Computed properties of DySc4 (I4/mmm)

This crystal was derived from YSc4 (I4/mmm) by replacing Y by Dy.

PBEsol: plane-wave DFT (our DFT code), gave the structure
HSE06: hybrid DFT (our DFT code), relaxed for itself

Computing times, on virtual CPUs of a shared AMD EPYC server
Method | k-points | One run
PBEsol (our DFT code) | 11×11×11 | 2.2 min on 2 CPUs
HSE06 (our DFT code) | 9×9×9 | 9.5 min on 16 CPUs
One run is the wall time to compute the 5-atom cell from scratch, at fixed geometry with those k-points, plus any analysis of its bands, orbitals and charges, which differs between methods.

PBEsol: Without U the 4f levels lie too near the Fermi level. HSE06: An open 4f shell can settle in one of several states, which need not be the lowest. HSE06 tends to make a metal's bands too wide and its moments too large, so a GGA is often nearer to measurement. The density of states is a broadened average over interpolated bands, and can be 20% or more from the value at the Fermi level itself. The spins were started parallel, and another order may lie lower.

Formation energy (eV/atom): PBEsol gives 0.045
Spin moment per atom (μB): PBEsol gives 0.97, HSE06 gives 1.94
Volume per atom (Å³): PBEsol gives 24.49
Density of states at E_F (states/eV per atom): PBEsol gives 2.70, HSE06 gives 0.81

It has no band gap in PBEsol, and the states at the Fermi level are mainly Sc d and Dy f. It has none in HSE06 either. All-electron LDA (VWN) in the program FLEUR disagrees on the density of states at E_F, giving 3.67 states/eV per atom. r2SCAN in our DFT code has no result, as its electronic state failed the program's own checks.

At 0 K, the machine-learned potential MACE-MPA-0 finds no imaginary vibration in a supercell of 80 atoms. In PBEsol it is unstable against its elements.

The crystal is tetragonal (I4/mmm). Its primitive cell in fractional coordinates:
a, b, c = 3.25, 3.25, 11.816 Å; α, β, γ = 97.91°, 82.09°, 90°
Sc 0.2014 0.7986 0.5973
Sc 0.7986 0.2014 0.4027
Sc 0.3955 0.6045 0.209
Sc 0.6045 0.3955 0.791
Dy 0 0 0